Relaxed structures: TaWSe4

Biaxial strain was applied to TaWSe4 in the (0001) plane. Positive strain is tensile. The atoms and the rest of the lattice relaxed, so that the only stress is the imposed one.

TaWSe4 (P-6m2), +0.5% biaxial strain in the (0001) plane, relaxed in PBE+D3(BJ) (VASP):
{"group": "P-6m2", "cell": {"a": 3.38, "c": 12.508}, "sites": [["Se", "2g", 0, 0, 0.1315], ["Se", "2h", "1/3", "2/3", 0.3644], ["Ta", "1f", "2/3", "1/3", 0.5], ["W", "1e", "2/3", "1/3", 0]]}

TaWSe4 (P-6m2), +1% biaxial strain in the (0001) plane, relaxed in PBE+D3(BJ) (VASP):
{"group": "P-6m2", "cell": {"a": 3.397, "c": 12.468}, "sites": [["Se", "2g", 0, 0, 0.1315], ["Se", "2h", "1/3", "2/3", 0.3645], ["Ta", "1f", "2/3", "1/3", 0.5], ["W", "1e", "2/3", "1/3", 0]]}

TaWSe4 (P-6m2), +1.5% biaxial strain in the (0001) plane, relaxed in PBE+D3(BJ) (VASP):
{"group": "P-6m2", "cell": {"a": 3.413, "c": 12.43}, "sites": [["Se", "2g", 0, 0, 0.1314], ["Se", "2h", "1/3", "2/3", 0.3646], ["Ta", "1f", "2/3", "1/3", 0.5], ["W", "1e", "2/3", "1/3", 0]]}

TaWSe4 (P-6m2), +1.5% biaxial strain in the (0001) plane, other dimensions held, relaxed in PBE+D3(BJ) (VASP):
{"group": "P-6m2", "cell": {"a": 3.413, "c": 12.548}, "sites": [["Se", "2g", 0, 0, 0.1303], ["Se", "2h", "1/3", "2/3", 0.3657], ["Ta", "1f", "2/3", "1/3", 0.5], ["W", "1e", "2/3", "1/3", 0]]}
